Relaxed structures: Au2Cu3Zn3

In Au2Cu3Zn3, one Cu atom in 12 (next to 4 Au, 4 Cu and 4 Zn) was replaced by Ni or Cd. All runs used one cell of 32 atoms, in which the atoms and the lattice relaxed.

Au2Cu3Zn3 (Pmmm), relaxed in r2SCAN:
{"group": "Pmmm", "cell": {"a": 3.796, "b": 3.865, "c": 7.537}, "sites": [["Au", "2t", 0.5, 0.5, 0.2486], ["Cu", "1e", 0, 0.5, 0], ["Cu", "2q", 0, 0, 0.2474], ["Zn", "1b", 0.5, 0, 0], ["Zn", "1d", 0.5, 0, 0.5], ["Zn", "1g", 0, 0.5, 0.5]]}

Au2Cu3Zn3 (Pmmm), relaxed in PBEsol:
{"group": "Pmmm", "cell": {"a": 3.772, "b": 3.842, "c": 7.507}, "sites": [["Au", "2s", 0.5, 0, 0.2486], ["Cu", "1a", 0, 0, 0], ["Cu", "2r", 0, 0.5, 0.2473], ["Zn", "1c", 0, 0, 0.5], ["Zn", "1f", 0.5, 0.5, 0], ["Zn", "1h", 0.5, 0.5, 0.5]]}

Au2Cu3Zn3 (Pmmm), relaxed in r2SCAN+rVV10:
{"group": "Pmmm", "cell": {"a": 3.778, "b": 3.847, "c": 7.502}, "sites": [["Au", "2s", 0.5, 0, 0.2486], ["Cu", "1a", 0, 0, 0], ["Cu", "2r", 0, 0.5, 0.2474], ["Zn", "1c", 0, 0, 0.5], ["Zn", "1f", 0.5, 0.5, 0], ["Zn", "1h", 0.5, 0.5, 0.5]]}

Au2Cu3Zn3 (Pmmm), relaxed in HSE06:
{"group": "Pmmm", "cell": {"a": 3.844, "b": 3.908, "c": 7.592}, "sites": [["Au", "2s", 0.5, 0, 0.2485], ["Cu", "1a", 0, 0, 0], ["Cu", "2r", 0, 0.5, 0.2488], ["Zn", "1c", 0, 0, 0.5], ["Zn", "1f", 0.5, 0.5, 0], ["Zn", "1h", 0.5, 0.5, 0.5]]}

Ni substituting for Cu (next to 4 Au, 4 Cu and 4 Zn) in Au2Cu3Zn3 (Pmmm), 1 in 12, relaxed in r2SCAN:
{"group": "Fmmm", "cell": {"a": 7.649, "b": 15.117, "c": 15.249}, "sites": [["Au", "16m", 0, 0.1237, 0.3748], ["Au", "16m", 0, 0.1246, 0.1248], ["Cu", "4b", 0, 0, 0.5], ["Cu", "8i", 0, 0, 0.2501], ["Cu", "16k", 0.25, 0.1225, 0.25], ["Cu", "16o", 0.2483, 0.1239, 0], ["Ni", "4a", 0, 0, 0], ["Zn", "8c", 0, 0.25, 0.25], ["Zn", "8h", 0, 0.2488, 0.5], ["Zn", "16j", 0.25, 0.25, 0.1254], ["Zn", "16n", 0.2466, 0, 0.1222]]}

Ni substituting for Cu (next to 4 Au, 4 Cu and 4 Zn) in Au2Cu3Zn3 (Pmmm), 1 in 12, relaxed in PBEsol:
{"group": "Fmmm", "cell": {"a": 7.624, "b": 15.032, "c": 15.134}, "sites": [["Au", "16m", 0, 0.1237, 0.3748], ["Au", "16m", 0, 0.1245, 0.1248], ["Cu", "4b", 0, 0, 0.5], ["Cu", "8i", 0, 0, 0.2501], ["Cu", "16k", 0.25, 0.1226, 0.25], ["Cu", "16o", 0.2484, 0.1239, 0], ["Ni", "4a", 0, 0, 0], ["Zn", "8c", 0, 0.25, 0.25], ["Zn", "8h", 0, 0.249, 0.5], ["Zn", "16j", 0.25, 0.25, 0.1254], ["Zn", "16n", 0.247, 0, 0.1225]]}

Ni substituting for Cu (next to 4 Au, 4 Cu and 4 Zn) in Au2Cu3Zn3 (Pmmm), 1 in 12, relaxed in r2SCAN+rVV10:
{"group": "Fmmm", "cell": {"a": 7.614, "b": 15.046, "c": 15.175}, "sites": [["Au", "16m", 0, 0.1237, 0.3748], ["Au", "16m", 0, 0.1246, 0.1248], ["Cu", "4b", 0, 0, 0.5], ["Cu", "8i", 0, 0, 0.2501], ["Cu", "16k", 0.25, 0.1225, 0.25], ["Cu", "16o", 0.2484, 0.124, 0], ["Ni", "4a", 0, 0, 0], ["Zn", "8c", 0, 0.25, 0.25], ["Zn", "8h", 0, 0.2489, 0.5], ["Zn", "16j", 0.25, 0.25, 0.1254], ["Zn", "16n", 0.2468, 0, 0.1223]]}

Ni substituting for Cu (next to 4 Au, 4 Cu and 4 Zn) in Au2Cu3Zn3 (Pmmm), 1 in 12, relaxed in HSE06:
{"group": "Fmmm", "cell": {"a": 7.715, "b": 15.24, "c": 15.449}, "sites": [["Au", "16m", 0, 0.1234, 0.3748], ["Au", "16m", 0, 0.1247, 0.1246], ["Cu", "4b", 0, 0, 0.5], ["Cu", "8i", 0, 0, 0.2502], ["Cu", "16k", 0.25, 0.1231, 0.25], ["Cu", "16o", 0.2481, 0.1245, 0], ["Ni", "4a", 0, 0, 0], ["Zn", "8c", 0, 0.25, 0.25], ["Zn", "8h", 0, 0.2487, 0.5], ["Zn", "16j", 0.25, 0.25, 0.1254], ["Zn", "16n", 0.2453, 0, 0.1214]]}

Cd substituting for Cu (next to 4 Au, 4 Cu and 4 Zn) in Au2Cu3Zn3 (Pmmm), 1 in 12, relaxed in r2SCAN:
{"group": "Fmmm", "cell": {"a": 7.781, "b": 15.183, "c": 15.292}, "sites": [["Au", "16m", 0, 0.1242, 0.3751], ["Au", "16m", 0, 0.1275, 0.1284], ["Cd", "4a", 0, 0, 0], ["Cu", "4b", 0, 0, 0.5], ["Cu", "8i", 0, 0, 0.249], ["Cu", "16k", 0.25, 0.1254, 0.25], ["Cu", "16o", 0.2449, 0.1279, 0.5], ["Zn", "8c", 0, 0.25, 0.25], ["Zn", "8h", 0, 0.2489, 0], ["Zn", "16j", 0.25, 0.25, 0.1248], ["Zn", "16n", 0.2438, 0, 0.3684]]}

Cd substituting for Cu (next to 4 Au, 4 Cu and 4 Zn) in Au2Cu3Zn3 (Pmmm), 1 in 12, relaxed in PBEsol:
{"group": "Fmmm", "cell": {"a": 7.732, "b": 15.097, "c": 15.206}, "sites": [["Au", "16m", 0, 0.1243, 0.375], ["Au", "16m", 0, 0.1274, 0.1284], ["Cd", "4a", 0, 0, 0], ["Cu", "4b", 0, 0, 0.5], ["Cu", "8i", 0, 0, 0.2491], ["Cu", "16k", 0.25, 0.1252, 0.25], ["Cu", "16o", 0.2452, 0.1275, 0.5], ["Zn", "8c", 0, 0.25, 0.25], ["Zn", "8h", 0, 0.249, 0], ["Zn", "16j", 0.25, 0.25, 0.1248], ["Zn", "16n", 0.2443, 0, 0.3689]]}

Cd substituting for Cu (next to 4 Au, 4 Cu and 4 Zn) in Au2Cu3Zn3 (Pmmm), 1 in 12, relaxed in r2SCAN+rVV10:
{"group": "Fmmm", "cell": {"a": 7.742, "b": 15.107, "c": 15.222}, "sites": [["Au", "16m", 0, 0.1243, 0.375], ["Au", "16m", 0, 0.1274, 0.1284], ["Cd", "4a", 0, 0, 0], ["Cu", "4b", 0, 0, 0.5], ["Cu", "8i", 0, 0, 0.249], ["Cu", "16k", 0.25, 0.1252, 0.25], ["Cu", "16o", 0.2451, 0.1275, 0.5], ["Zn", "8c", 0, 0.25, 0.25], ["Zn", "8h", 0, 0.249, 0], ["Zn", "16j", 0.25, 0.25, 0.1248], ["Zn", "16n", 0.244, 0, 0.3688]]}

Cd substituting for Cu (next to 4 Au, 4 Cu and 4 Zn) in Au2Cu3Zn3 (Pmmm), 1 in 12, relaxed in HSE06:
{"group": "Fmmm", "cell": {"a": 7.875, "b": 15.298, "c": 15.455}, "sites": [["Au", "16m", 0, 0.1243, 0.3751], ["Au", "16m", 0, 0.1274, 0.1283], ["Cd", "4a", 0, 0, 0], ["Cu", "4b", 0, 0, 0.5], ["Cu", "8i", 0, 0, 0.2491], ["Cu", "16k", 0.25, 0.1258, 0.25], ["Cu", "16o", 0.2453, 0.1277, 0.5], ["Zn", "8c", 0, 0.25, 0.25], ["Zn", "8h", 0, 0.2494, 0], ["Zn", "16j", 0.25, 0.25, 0.125], ["Zn", "16n", 0.2439, 0, 0.3687]]}
